Magnetic moments of Co2Ni9ZnO16 (P-4m2)

The starting structure is that of Mn9Zn3O16 (P-4m2), with the Zn on one of its sites replaced by Co, and Mn replaced by Ni.

VASP relaxed the atoms and the lattice in PBE+U, with PBE PAW potentials (O, Co, Ni_pv, Zn), a 520 eV cutoff, Gaussian smearing of 0.05 eV, U = 3.32 eV on Co d, U = 6.2 eV on Ni d and 4×4×3 k-points along the computed cell's own vectors. r2SCAN was run once at that geometry, with no U, from the same starting spins. The spins are collinear and spin–orbit coupling is left out, so no moment has an orbital part. An atom's moment is the part within a sphere round it, so the atoms' moments needn't add up to the cell's. In a test, such moments on V to Ni lay typically 0.2 to 0.4 μB from measured ordered moments. In a test, a search of spin orders like the one below ended with antiparallel spins for three in four known antiferromagnets, and with parallel ones for seven in eight ferromagnets.

Computing times, on virtual CPUs of a shared server
Method | k-points | Work | Runs | Total CPU time
PBE+U (VASP) | 4×4×3 | 1 cell of 28 atoms, relaxed | 30 | 36 h
r2SCAN (VASP) | 4×4×3 | 1 cell of 28 atoms, fixed geometry | 1 | 89 min
A total includes any relaxation, mostly from another method's geometry, and further runs for band edges, spin states, other properties or references, whose cells and meshes can differ.

In a metal, r2SCAN tends to overstate moments. The PBE+U formation energy is against the pure elements, each relaxed by the same method but with no U on Co or Ni. It includes the fitted corrections of Wang et al. (2021) that the Materials Project uses: −0.687 eV for each O, −1.638 eV for each Co and −2.541 eV for each Ni. In a test on known compounds, such values lay typically 0.05 eV per atom from measured enthalpies, and over 0.18 in one case of ten. It doesn't show whether the crystal is stable against other compounds.

The crystal is tetragonal, P-4m2 (No. 115), with a = 5.850 Å, c = 8.322 Å. These and the sites are of the conventional cell, and the computed one has 28 atoms.

Element | Site | Position | Spin moment in PBE+U (μB) | Spin moment in r2SCAN (μB)
O | 4j | 0, 0.2432, 0.1213 | 0.30 | −0.19
O | 4k | 0.2580, 1/2, 0.3791 | 0.30 | −0.20
O | 4k | 1/2, 0.2390, 0.1282 | 0.19 | −0.11
O | 4j | 0.2713, 0, 0.3610 | 0.14 | 0.03
Co | 2g | 0, 1/2, 0.2504 | 3.03 | −2.89
Ni | 4j | 0.2523, 0, 0.1236 | −1.56 | 1.22
Ni | 4k | 1/2, 0.2496, 0.3723 | −1.56 | 1.22
Ni | 1b | 1/2, 1/2, 0 | 2.02 | −1.78
Zn | 1d | 0, 0, 1/2 | 0.01 | 0.02

Net spin moment of the 28-atom cell: PBE+U gives 0.00 μB, r2SCAN gives 0.02 μB
Formation energy: PBE+U gives −1.164 eV/atom
Volume: PBE+U gives 10.17 Å³ per atom

In PBE+U the state given has antiparallel spins that cancel, and no gap or one of under 0.1 eV. Its spins started with sizes of 0.6 μB on Co and 1 μB on Ni. The crystal was first relaxed from a start with parallel spins, and two other patterns of signs were then tried at that geometry. The lower lay 189 meV per atom of Co or Ni below the first state, so it was relaxed in its turn and is the one given. The first had parallel spins, with a net moment of 15.35 μB for this cell. An order that wasn't tried may lie lower. The relaxation kept the symmetry of the atoms and their starting spins. Any distortions of under 0.02 Å were then averaged out.